Relaxed structures: LaRuIrP2

Films of LaRuIrP2 with (100) faces were cut to different thicknesses. Each has the bulk's composition, and bare surfaces. Indices refer to the conventional cell of the ordered crystal (P4/nmm). The in-plane lattice was held at the bulk's, and all atoms relaxed.

LaRuIrP2 (P4/nmm), relaxed in PBEsol:
{"group": "P4/nmm", "origin": 2, "cell": {"a": 4.191, "c": 9.43}, "sites": [["Ir", "2c", 0.25, 0.25, 0.3861], ["La", "2c", 0.25, 0.25, 0.7414], ["P", "2b", 0.25, 0.75, 0.5], ["P", "2c", 0.25, 0.25, 0.1246], ["Ru", "2a", 0.25, 0.75, 0]]}

The (100) surface of LaRuIrP2 (P4/nmm), 4.2 Å film, relaxed in r2SCAN:
10
Lattice="4.2254 0 0 0 9.5087 0 0 0 15.0957" pbc="T T F"
P 2.113 4.638 6.342
La 0 6.972 6.456
Ru 2.113 0.277 6.693
P 0 1.233 6.698
Ir 0 3.598 6.693
Ir 2.113 5.91 8.403
P 2.113 8.276 8.397
Ru 0 9.232 8.402
La 2.113 2.537 8.64
P 0 4.871 8.754

The (100) surface of LaRuIrP2 (P4/nmm), 4.2 Å film, relaxed in PBEsol:
10
Lattice="4.1909 0 0 0 9.4302 0 0 0 15.0957" pbc="T T F"
P 2.095 4.637 6.345
La 0 6.933 6.487
Ru 2.095 0.258 6.689
P 0 1.224 6.675
Ir 0 3.582 6.665
Ir 2.095 5.848 8.431
P 2.095 8.206 8.421
Ru 0 9.172 8.407
La 2.095 2.497 8.609
P 0 4.793 8.751

The (100) surface of LaRuIrP2 (P4/nmm), 6.3 Å film, relaxed in r2SCAN:
15
Lattice="4.2254 0 0 0 9.5087 0 0 0 17.1914" pbc="T T F"
P 2.113 4.756 6.345
La 0 7.036 6.473
P 0 1.098 6.552
Ir 0 3.695 6.583
Ru 2.113 0.087 6.753
La 2.113 2.477 8.596
P 0 4.826 8.596
Ir 2.113 5.835 8.596
P 2.113 8.272 8.596
Ru 0 9.449 8.596
Ru 2.113 0.087 10.438
P 0 1.098 10.64
Ir 0 3.695 10.608
La 0 7.036 10.719
P 2.113 4.756 10.847

The (100) surface of LaRuIrP2 (P4/nmm), 6.3 Å film, relaxed in PBEsol:
15
Lattice="4.1909 0 0 0 9.4302 0 0 0 17.1914" pbc="T T F"
P 2.095 4.718 6.359
La 0 6.988 6.511
P 0 1.126 6.578
Ir 0 3.635 6.573
Ru 2.095 0.091 6.752
La 2.095 2.453 8.596
P 0 4.76 8.596
Ir 2.095 5.776 8.596
P 2.095 8.192 8.596
Ru 0 9.375 8.596
Ru 2.095 0.091 10.439
P 0 1.126 10.613
Ir 0 3.635 10.618
La 0 6.988 10.68
P 2.095 4.718 10.832

The (100) surface of LaRuIrP2 (P4/nmm), 8.4 Å film, relaxed in r2SCAN:
20
Lattice="4.2254 0 0 0 9.5087 0 0 0 19.2871" pbc="T T F"
P 2.113 4.751 6.298
Ir 0 3.687 6.496
La 0 7.048 6.528
P 0 1.123 6.614
Ru 2.113 0.114 6.775
La 2.113 2.509 8.543
P 0 4.764 8.541
Ir 2.113 5.81 8.552
P 2.113 8.298 8.635
Ru 0 9.5 8.659
Ru 2.113 0.009 10.628
P 0 1.211 10.652
Ir 0 3.698 10.735
P 2.113 4.745 10.746
La 0 7 10.745
Ru 0 9.394 12.512
P 2.113 8.386 12.674
La 2.113 2.461 12.759
Ir 2.113 5.822 12.791
P 0 4.758 12.99

The (100) surface of LaRuIrP2 (P4/nmm), 8.4 Å film, relaxed in PBEsol:
20
Lattice="4.1909 0 0 0 9.4302 0 0 0 19.2871" pbc="T T F"
P 2.095 4.71 6.333
Ir 0 3.629 6.509
P 0 1.139 6.633
La 0 7.007 6.565
Ru 2.095 0.113 6.781
La 2.095 2.478 8.558
P 0 4.716 8.552
Ir 2.095 5.772 8.557
P 2.095 8.22 8.64
Ru 0 9.42 8.662
Ru 2.095 0.01 10.625
P 0 1.21 10.647
Ir 0 3.659 10.73
P 2.095 4.714 10.735
La 0 6.952 10.729
Ru 0 9.317 12.507
La 2.095 2.423 12.722
P 2.095 8.291 12.654
Ir 2.095 5.801 12.778
P 0 4.72 12.954
